Crystal record: Y2NiCu (Amm2)

This crystal was modelled from La2NiCu (Amm2) by replacing La by Y.

Our DFT code relaxed the cell in PBEsol, with our DFT code's soft PAW datasets, plane waves to 420 eV, Gaussian smearing of 0.1 eV. A copy was also relaxed with the hybrid HSE06 (our DFT code).

Computing times, on virtual CPUs of a shared AMD EPYC server
Method | k-points | One run
PBEsol (our DFT code) | 8×10×10 | 46 s on 1 CPU
r2SCAN (our DFT code) | 8×10×10 | 82 s on 1 CPU
SCAN+rVV10 (VASP) | 8×10×10 | not given
HSE06 (our DFT code) | 7×8×8 | 62 s on 4 CPUs
One run is the wall time to compute the 4-atom cell from scratch, at fixed geometry with those k-points, plus any analysis of its bands, orbitals and charges, which differs between methods.

The properties listed below are for a state with no moment on Ni. The plasma energy is the unscreened one, from the bands' slopes on the Fermi surface, which was sampled on a fine grid of its own, and not on the k-mesh. It is not the plasmon's energy, which is shifted by transitions between bands. Among metals that have been measured, Drude fits to optical data mostly come within 10% of such values for simple and noble metals. They are up to about 40% lower for transition metals and their compounds, and lower still for strongly correlated ones. The mean over directions is a root mean square. The resistivity is only the part that phonons cause in a perfect, ordered crystal, by the Boltzmann equation with harmonic phonons and no thermal expansion. In tests, half of 74 compounds measured 1.1 to 2 times r2SCAN's value, or 1.2 to 2.1 times PBEsol's, in part from their defects. A quarter measured more, carbides often several times as much, and a few about a third less than was computed. The mean over directions is the inverse of the mean conductivity, and is near a polycrystal's value. HSE06 tends to make a metal's bands too wide and its moments too large, so a GGA is often nearer to measurement.

Property | Method and value
Formation energy (eV/atom) | PBEsol gives −0.335, HSE06 gives −0.345
Volume per atom (Å³) | PBEsol gives 20.03, HSE06 gives 20.99
Resistivity from phonons at 300 K (mean over directions), in μΩ cm | PBEsol gives 22.6
Drude plasma energy (mean over directions), in eV | PBEsol gives 3.90

It has no band gap in PBEsol. It has none in HSE06 either.

At 0 K, PBEsol finds no imaginary vibration in a supercell of 192 atoms.

The crystal is orthorhombic (Amm2). Its primitive cell in JSON:
{"lattice_angstrom": [[4.2948, 0.0, 0.0], [0.0, 1.8503, 5.04], [0.0, -1.8503, 5.04]], "species": ["Ni", "Cu", "Y", "Y"], "fractional": [[0.0, 0.2951, 0.2951], [0.5, 0.4354, 0.4354], [0.0, 0.0049, 0.0049], [0.5, 0.7258, 0.7258]]}